Relaxed structures: SbVSe4

In SbVSe4, every Sb atom was replaced by P, As or Bi. Each began in the structure of SbVSe4, and the atoms and the lattice relaxed within its symmetry.

BiVSe4 (P-6m2), spin-polarized, relaxed in PBE+D3(BJ) (GPAW):
{"group": "P-6m2", "cell": {"a": 3.504, "c": 12.977}, "sites": [["Bi", "1c", "1/3", "2/3", 0], ["Se", "2h", "1/3", "2/3", 0.3812], ["Se", "2i", "2/3", "1/3", 0.1583], ["V", "1f", "2/3", "1/3", 0.5]]}

AsVSe4 (P-6m2), held on the lattice of SbVSe4, spin-polarized, relaxed in PBE+D3(BJ) (GPAW):
{"group": "P-6m2", "cell": {"a": 3.468, "c": 12.825}, "sites": [["As", "1c", "1/3", "2/3", 0], ["Se", "2h", "1/3", "2/3", 0.3786], ["Se", "2i", "2/3", "1/3", 0.1391], ["V", "1f", "2/3", "1/3", 0.5]]}
